Relaxed structures: CoCuSi2

Biaxial strain was applied to CoCuSi2 in the (100) plane. Positive strain is tensile. Indices refer to the conventional cell of the ordered crystal (Pmn21). The atoms and the rest of the lattice relaxed, so that the only stress is the imposed one.

CoCuSi2 (Pmn21), -0.75% biaxial strain in the (100) plane, relaxed in PBE (Quantum ESPRESSO) (doubtful):
{"group": "Pmn2_1", "cell": {"a": 3.449, "b": 5.134, "c": 5.619}, "sites": [["Co", "2a", 0, 0.2563, 0.6889], ["Cu", "2a", 0, 0.7672, 0.8168], ["Si", "2a", 0, 0.4349, 0.0844], ["Si", "2a", 0, 0.916, 0.4099]]}

CoCuSi2 (Pmn21), -1.5% biaxial strain in the (100) plane, relaxed in PBE (Quantum ESPRESSO) (doubtful):
{"group": "Pmn2_1", "cell": {"a": 3.483, "b": 5.095, "c": 5.577}, "sites": [["Co", "2a", 0, 0.2572, 0.6885], ["Cu", "2a", 0, 0.7677, 0.8173], ["Si", "2a", 0, 0.4339, 0.0872], ["Si", "2a", 0, 0.9155, 0.407]]}

CoCuSi2 (Pmn21), -2.25% biaxial strain in the (100) plane, relaxed in PBE (Quantum ESPRESSO) (doubtful):
{"group": "Pmn2_1", "cell": {"a": 3.515, "b": 5.056, "c": 5.534}, "sites": [["Co", "2a", 0, 0.2583, 0.688], ["Cu", "2a", 0, 0.7683, 0.8178], ["Si", "2a", 0, 0.4327, 0.0901], ["Si", "2a", 0, 0.9149, 0.4042]]}

CoCuSi2 (Pmn21), -2.25% biaxial strain in the (100) plane, other dimensions held, relaxed in PBE (Quantum ESPRESSO) (doubtful):
{"group": "Pmn2_1", "cell": {"a": 3.422, "b": 5.056, "c": 5.534}, "sites": [["Co", "2a", 0, 0.2581, 0.6867], ["Cu", "2a", 0, 0.7683, 0.8185], ["Si", "2a", 0, 0.4323, 0.0865], ["Si", "2a", 0, 0.9143, 0.4082]]}
